Tetragonal TaNbCN from first principles

This crystal was built from Nb2CN (P4/mmm; itself made from NbN by substitution) by replacing 50% of the Nb by Ta in an ordered pattern.

Method
The geometry is from r2SCAN (our DFT code, 500 eV cutoff) under symmetry constraints. Values from the machine-learned potential PET-OMAD-S follow a separate relaxation.

Computing times, on virtual CPUs of a shared Intel Xeon (Granite Rapids) server
Method | k-points | One run
r2SCAN (our DFT code) | 10×10×10 | 2.6 min on 1 CPU
r2SCAN (VASP) | 10×10×10 | not given
r2SCAN (our DFT code, second run) | 10×10×10 | 59 s on 1 CPU
PET-OMAD-S | n/a | under 1 s on 1 CPU
One run is the wall time to compute the 8-atom cell from scratch, at fixed geometry with those k-points, plus any analysis of its bands, orbitals and charges, which differs between methods.

A machine-learned potential finds that this structure, once disturbed, distorts and gains at least 6 meV per atom. The density of states is a broadened average over interpolated bands, and can be 20% or more from the value at the Fermi level itself. The formation energy's elemental references include diamond-cubic C.

Structure
data_TaNbCN
_symmetry_space_group_name_H-M 'I-4m2'
_symmetry_Int_Tables_number 119
_cell_length_a 4.437
_cell_length_b 4.437
_cell_length_c 8.878
_cell_angle_alpha 90
_cell_angle_beta 90
_cell_angle_gamma 90
loop_
_atom_site_label
_atom_site_fract_x
_atom_site_fract_y
_atom_site_fract_z
C1 0 0 0.2526
N1 0 0.5 0.0022
Nb1 0 0 0
Ta1 0 0 0.5
Ta2 0 0.5 0.25
Nb2 0.5 0 0.25

Properties
Property | Method and value
Formation energy (eV/atom) | r2SCAN gives −0.899, PET-OMAD-S gives −0.915
Volume per atom (Å³) | r2SCAN gives 10.92, PET-OMAD-S gives 10.72
Density of states within 0.4 eV of E_F (states/eV per atom) | r2SCAN gives 0.39

It has no band gap in r2SCAN, and the states at the Fermi level are mainly Nb d and Ta d.

Stability
At 0 K, PET-OMAD-S finds it unstable, with imaginary vibration at the zone centre (down to 123i cm⁻¹).